Relaxed structures: Ba2Zn4AlSn3

One point defect at a time was put into Ba2Zn4AlSn3: Sn-on-Zn antisite (site 1 of 3); Al-on-Zn antisite (site 2 of 3); Sn vacancy (4-fold site). The perfect cell has 30 atoms. Its lattice was held, and the atoms relaxed.

Ba2Zn4AlSn3 (P-4m2), relaxed in r2SCAN:
{"group": "P-4m2", "cell": {"a": 4.658, "c": 11.361}, "sites": [["Al", "1c", 0.5, 0.5, 0.5], ["Ba", "2g", 0, 0.5, 0.2458], ["Sn", "1d", 0, 0, 0.5], ["Sn", "2g", 0, 0.5, 0.8695], ["Zn", "1a", 0, 0, 0], ["Zn", "1b", 0.5, 0.5, 0], ["Zn", "2g", 0, 0.5, 0.6301]]}

Ba2Zn4AlSn3 (P-4m2), relaxed in PBEsol:
{"group": "P-4m2", "cell": {"a": 4.617, "c": 11.173}, "sites": [["Al", "1c", 0.5, 0.5, 0.5], ["Ba", "2g", 0, 0.5, 0.2456], ["Sn", "1d", 0, 0, 0.5], ["Sn", "2g", 0, 0.5, 0.8693], ["Zn", "1a", 0, 0, 0], ["Zn", "1b", 0.5, 0.5, 0], ["Zn", "2g", 0, 0.5, 0.6298]]}

A neutral Sn-on-Zn antisite (site 1 of 3) in Ba2Zn4AlSn3 (P-4m2), 30-atom cell, relaxed in r2SCAN:
{"group": "C222", "cell": {"a": 6.588, "b": 19.763, "c": 11.361}, "sites": [["Al", "2c", 0, 0.5, 0.5], ["Al", "4h", 0, 0.1663, 0.5], ["Ba", "4k", 0.25, 0.25, 0.2519], ["Ba", "8l", 0.2483, 0.0834, 0.7502], ["Sn", "2a", 0, 0, 0], ["Sn", "2d", 0, 0, 0.5], ["Sn", "4h", 0, 0.3341, 0.5], ["Sn", "4k", 0.25, 0.25, 0.8637], ["Sn", "8l", 0.2372, 0.4113, 0.1341], ["Zn", "2b", 0, 0.5, 0], ["Zn", "4g", 0, 0.1711, 0], ["Zn", "4g", 0, 0.3275, 0], ["Zn", "4k", 0.25, 0.25, 0.6269], ["Zn", "8l", 0.2491, 0.0829, 0.3724]]}

A neutral Sn-on-Zn antisite (site 1 of 3) in Ba2Zn4AlSn3 (P-4m2), 30-atom cell, relaxed in PBEsol:
{"group": "C222", "cell": {"a": 6.529, "b": 19.587, "c": 11.173}, "sites": [["Al", "2c", 0, 0.5, 0.5], ["Al", "4h", 0, 0.166, 0.5], ["Ba", "4k", 0.25, 0.25, 0.2527], ["Ba", "8l", 0.2476, 0.0832, 0.7505], ["Sn", "2a", 0, 0, 0], ["Sn", "2d", 0, 0, 0.5], ["Sn", "4h", 0, 0.3344, 0.5], ["Sn", "4k", 0.25, 0.25, 0.8629], ["Sn", "8l", 0.2353, 0.4107, 0.1344], ["Zn", "2b", 0, 0.5, 0], ["Zn", "4g", 0, 0.1706, 0], ["Zn", "4g", 0, 0.3268, 0], ["Zn", "4k", 0.25, 0.25, 0.626], ["Zn", "8l", 0.2492, 0.0828, 0.3725]]}

A neutral Al-on-Zn antisite (site 2 of 3) in Ba2Zn4AlSn3 (P-4m2), 30-atom cell, relaxed in r2SCAN:
{"group": "C222", "cell": {"a": 6.588, "b": 19.763, "c": 11.361}, "sites": [["Al", "2b", 0, 0.5, 0], ["Al", "2c", 0, 0.5, 0.5], ["Al", "4h", 0, 0.1667, 0.5], ["Ba", "4k", 0.25, 0.25, 0.2458], ["Ba", "8l", 0.2488, 0.0838, 0.7522], ["Sn", "2d", 0, 0, 0.5], ["Sn", "4h", 0, 0.3329, 0.5], ["Sn", "4k", 0.25, 0.25, 0.8689], ["Sn", "8l", 0.2489, 0.0839, 0.1318], ["Zn", "2a", 0, 0, 0], ["Zn", "4g", 0, 0.1674, 0], ["Zn", "4g", 0, 0.3328, 0], ["Zn", "4k", 0.25, 0.25, 0.6302], ["Zn", "8l", 0.2489, 0.4169, 0.371]]}

A neutral Al-on-Zn antisite (site 2 of 3) in Ba2Zn4AlSn3 (P-4m2), 30-atom cell, relaxed in PBEsol:
{"group": "C222", "cell": {"a": 6.529, "b": 19.587, "c": 11.173}, "sites": [["Al", "2b", 0, 0.5, 0], ["Al", "2c", 0, 0.5, 0.5], ["Al", "4h", 0, 0.1666, 0.5], ["Ba", "4k", 0.25, 0.25, 0.2459], ["Ba", "8l", 0.2495, 0.0837, 0.7526], ["Sn", "2d", 0, 0, 0.5], ["Sn", "4h", 0, 0.333, 0.5], ["Sn", "4k", 0.25, 0.25, 0.8688], ["Sn", "8l", 0.2474, 0.0843, 0.1323], ["Zn", "2a", 0, 0, 0], ["Zn", "4g", 0, 0.1675, 0], ["Zn", "4g", 0, 0.3332, 0], ["Zn", "4k", 0.25, 0.25, 0.6299], ["Zn", "8l", 0.2493, 0.4168, 0.3714]]}

A neutral Sn vacancy (4-fold site) in Ba2Zn4AlSn3 (P-4m2), 30-atom cell, relaxed in r2SCAN:
{"group": "C222", "cell": {"a": 6.588, "b": 19.763, "c": 11.361}, "sites": [["Al", "2c", 0, 0.5, 0.5], ["Al", "4h", 0, 0.1666, 0.5], ["Ba", "4k", 0.25, 0.25, 0.2414], ["Ba", "8l", 0.2498, 0.0832, 0.7451], ["Sn", "4h", 0, 0.3269, 0.5], ["Sn", "4k", 0.25, 0.25, 0.8735], ["Sn", "8l", 0.2493, 0.0817, 0.1361], ["Zn", "2a", 0, 0, 0], ["Zn", "2b", 0, 0.5, 0], ["Zn", "4g", 0, 0.1626, 0], ["Zn", "4g", 0, 0.3367, 0], ["Zn", "4k", 0.25, 0.25, 0.6347], ["Zn", "8l", 0.2489, 0.4162, 0.3833]]}

A neutral Sn vacancy (4-fold site) in Ba2Zn4AlSn3 (P-4m2), 30-atom cell, relaxed in PBEsol:
{"group": "C222", "cell": {"a": 6.529, "b": 19.587, "c": 11.173}, "sites": [["Al", "2c", 0, 0.5, 0.5], ["Al", "4h", 0, 0.1673, 0.5], ["Ba", "4k", 0.25, 0.25, 0.2405], ["Ba", "8l", 0.2495, 0.4163, 0.7459], ["Sn", "4h", 0, 0.328, 0.5], ["Sn", "4k", 0.25, 0.25, 0.8748], ["Sn", "8l", 0.249, 0.0813, 0.1379], ["Zn", "2a", 0, 0, 0], ["Zn", "2b", 0, 0.5, 0], ["Zn", "4g", 0, 0.1618, 0], ["Zn", "4g", 0, 0.3377, 0], ["Zn", "4k", 0.25, 0.25, 0.6353], ["Zn", "8l", 0.246, 0.0823, 0.3847]]}
